Relaxed structures: HfZrGe2O8

One point defect at a time was put into HfZrGe2O8: O vacancy (site 1 of 2); Hf-on-Ge antisite (site 1 of 2); O interstitial. The perfect cell has 24 atoms. Its lattice was held, and the atoms relaxed.

A neutral O vacancy (site 1 of 2) in HfZrGe2O8 (I-4), 24-atom cell, relaxed in PBE (VASP):
23
Lattice="-2.4503 -2.4503 5.3218 2.4503 2.4503 5.3218 -4.9006 4.9006 0" pbc="T T T"
O -1.307 0.856 0.886
O -3.59 4.069 0.862
Ge -4.883 2.467 2.666
Ge -0.173 2.237 2.834
O -4.076 3.824 3.523
O -1.612 -1.062 4.435
O -3.19 1.172 4.367
O -1.604 3.795 4.446
O -3.322 6.027 4.477
Ge -2.452 -2.431 5.303
Zr -4.849 0.031 5.324
Ge -2.414 2.468 5.327
Zr -4.87 4.827 5.401
O -1.057 1.615 6.113
O -3.73 3.286 6.216
O -1.095 -0.856 7.146
O -3.775 0.886 7.068
O -1.151 4.033 7.093
O -3.764 5.759 7.136
Hf -0.121 2.36 7.94
Hf -4.884 2.454 7.97
O -1.627 1.333 8.795
O -3.3 3.623 8.873

A neutral Hf-on-Ge antisite (site 1 of 2) in HfZrGe2O8 (I-4), 24-atom cell, relaxed in PBE (VASP):
24
Lattice="-2.4503 -2.4503 5.3218 2.4503 2.4503 5.3218 -4.9006 4.9006 0" pbc="T T T"
O -1.227 0.886 0.859
O -3.672 3.954 0.974
Hf -4.901 2.45 2.673
Hf -2.45 4.901 2.714
O -0.882 1.129 3.51
O -3.975 3.896 3.629
O -1.488 -1.249 4.373
O -3.412 1.249 4.373
O -1.581 3.698 4.441
O -3.319 6.104 4.441
Zr 0.005 0.06 5.317
Ge -7.308 2.445 5.328
Ge -2.494 2.456 5.328
Zr -0.005 4.841 5.317
O -1.223 1.564 6.18
O -3.679 3.397 6.296
O -0.995 3.972 7.043
O -3.905 5.829 7.043
O -1.139 -0.887 7.101
O -3.761 0.887 7.101
Hf 0 2.45 7.937
Ge -2.45 0 7.963
O -1.568 1.321 8.832
O -3.376 3.455 8.951

A neutral O interstitial in HfZrGe2O8 (I-4), 24-atom cell, relaxed in PBE (VASP):
25
Lattice="-2.4503 -2.4503 5.3218 2.4503 2.4503 5.3218 -4.9006 4.9006 0" pbc="T T T"
O -4.159 3.944 0.712
O -1.359 0.927 0.886
Hf -2.423 0.051 2.626
Ge 0.048 2.376 2.643
O -0.878 1.128 3.509
O -4.009 3.749 3.499
O -3.412 5.999 4.337
O -1.594 -1.091 4.405
O -3.248 1.114 4.44
O -1.539 3.776 4.417
Zr -4.917 0.089 5.342
Ge -2.379 2.438 5.28
Zr -4.897 4.814 5.329
O -5.271 2.054 5.99
O -1.076 1.619 6.189
O -3.495 3.447 6.259
O -1.073 -0.875 7.117
O -3.618 0.9 7.145
O -1.04 4.144 7.134
O -3.842 5.766 7.143
Ge -2.454 4.931 7.905
Hf -4.783 2.463 8.042
O -3.253 3.603 8.844
O -1.477 1.185 8.937
Ge -0.334 0.18 10.305
